Relaxed structures: Ga2AlSb3

Biaxial strain was applied to Ga2AlSb3 in the (001) plane. Positive strain is tensile. Indices refer to the conventional cell of the ordered crystal (C2/m). The atoms and the rest of the lattice relaxed, so that the only stress is the imposed one.

Ga2AlSb3 (C2/m), unstable to distortion according to a learned potential, relaxed in r2SCAN (VASP):
{"group": "C2/m", "cell": {"a": 5.985, "b": 5.7, "c": 8.186, "beta": 95.94}, "sites": [["Al", "2a", 0, 0, 0], ["Ga", "4i", 0.1646, 0.5, 0.6648], ["Sb", "2b", 0, 0.5, 0], ["Sb", "4i", 0.1625, 0, 0.6699]]}

Ga2AlSb3 (C2/m), unstable to distortion according to a learned potential, relaxed in PBEsol (VASP):
{"group": "C2/m", "cell": {"a": 5.963, "b": 5.67, "c": 8.091, "beta": 96.77}, "sites": [["Al", "2a", 0, 0, 0], ["Ga", "4i", 0.1651, 0.5, 0.6648], ["Sb", "2b", 0, 0.5, 0], ["Sb", "4i", 0.1636, 0, 0.6692]]}

Ga2AlSb3 (C2/m), -2% biaxial strain in the (001) plane, relaxed in r2SCAN (VASP):
{"group": "C2/m", "cell": {"a": 5.868, "b": 5.585, "c": 8.322, "beta": 94.01}, "sites": [["Al", "2a", 0, 0, 0], ["Ga", "4i", 0.1629, 0.5, 0.6624], ["Sb", "2b", 0, 0.5, 0], ["Sb", "4i", 0.1615, 0, 0.6719]]}

Ga2AlSb3 (C2/m), -2% biaxial strain in the (001) plane, relaxed in PBEsol (VASP):
{"group": "C2/m", "cell": {"a": 5.844, "b": 5.557, "c": 8.189, "beta": 96.2}, "sites": [["Al", "2a", 0, 0, 0], ["Ga", "4i", 0.1635, 0.5, 0.6633], ["Sb", "2b", 0, 0.5, 0], ["Sb", "4i", 0.1627, 0, 0.6701]]}

Ga2AlSb3 (C2/m), -1% biaxial strain in the (001) plane, relaxed in r2SCAN (VASP):
{"group": "C2/m", "cell": {"a": 5.926, "b": 5.642, "c": 8.245, "beta": 95.32}, "sites": [["Al", "2a", 0, 0, 0], ["Ga", "4i", 0.1638, 0.5, 0.664], ["Sb", "2b", 0, 0.5, 0], ["Sb", "4i", 0.1618, 0, 0.6705]]}

Ga2AlSb3 (C2/m), -1% biaxial strain in the (001) plane, relaxed in PBEsol (VASP):
{"group": "C2/m", "cell": {"a": 5.903, "b": 5.614, "c": 8.137, "beta": 96.44}, "sites": [["Al", "2a", 0, 0, 0], ["Ga", "4i", 0.1638, 0.5, 0.6638], ["Sb", "2b", 0, 0.5, 0], ["Sb", "4i", 0.1627, 0, 0.6696]]}

Ga2AlSb3 (C2/m), +1% biaxial strain in the (001) plane, relaxed in r2SCAN (VASP):
{"group": "C2/m", "cell": {"a": 6.045, "b": 5.756, "c": 8.138, "beta": 96.37}, "sites": [["Al", "2a", 0, 0, 0], ["Ga", "4i", 0.1638, 0.5, 0.6648], ["Sb", "2b", 0, 0.5, 0], ["Sb", "4i", 0.1615, 0, 0.6697]]}

Ga2AlSb3 (C2/m), +1% biaxial strain in the (001) plane, relaxed in PBEsol (VASP):
{"group": "C2/m", "cell": {"a": 6.023, "b": 5.727, "c": 8.054, "beta": 97.0}, "sites": [["Al", "2a", 0, 0, 0], ["Ga", "4i", 0.1653, 0.5, 0.6653], ["Sb", "2b", 0, 0.5, 0], ["Sb", "4i", 0.1634, 0, 0.6691]]}

Ga2AlSb3 (C2/m), +2% biaxial strain in the (001) plane, relaxed in r2SCAN (VASP):
{"group": "C2/m", "cell": {"a": 6.105, "b": 5.813, "c": 8.091, "beta": 96.32}, "sites": [["Al", "2a", 0, 0, 0], ["Ga", "4i", 0.1611, 0.5, 0.6633], ["Sb", "2b", 0, 0.5, 0], ["Sb", "4i", 0.1583, 0, 0.67]]}

Ga2AlSb3 (C2/m), +2% biaxial strain in the (001) plane, relaxed in PBEsol (VASP):
{"group": "C2/m", "cell": {"a": 6.082, "b": 5.784, "c": 8.01, "beta": 97.03}, "sites": [["Al", "2a", 0, 0, 0], ["Ga", "4i", 0.1665, 0.5, 0.6661], ["Sb", "2b", 0, 0.5, 0], ["Sb", "4i", 0.1635, 0, 0.6692]]}

Ga2AlSb3 (C2/m), +2% biaxial strain in the (001) plane, other dimensions held, relaxed in r2SCAN (VASP):
{"group": "C2/m", "cell": {"a": 6.105, "b": 5.813, "c": 8.187, "beta": 96.11}, "sites": [["Al", "2a", 0, 0, 0], ["Ga", "4i", 0.1647, 0.5, 0.6653], ["Sb", "2b", 0, 0.5, 0], ["Sb", "4i", 0.1616, 0, 0.6702]]}

Ga2AlSb3 (C2/m), +2% biaxial strain in the (001) plane, other dimensions held, relaxed in PBEsol (VASP):
{"group": "C2/m", "cell": {"a": 6.082, "b": 5.784, "c": 8.093, "beta": 96.91}, "sites": [["Al", "2a", 0, 0, 0], ["Ga", "4i", 0.166, 0.5, 0.6658], ["Sb", "2b", 0, 0.5, 0], ["Sb", "4i", 0.1633, 0, 0.6694]]}
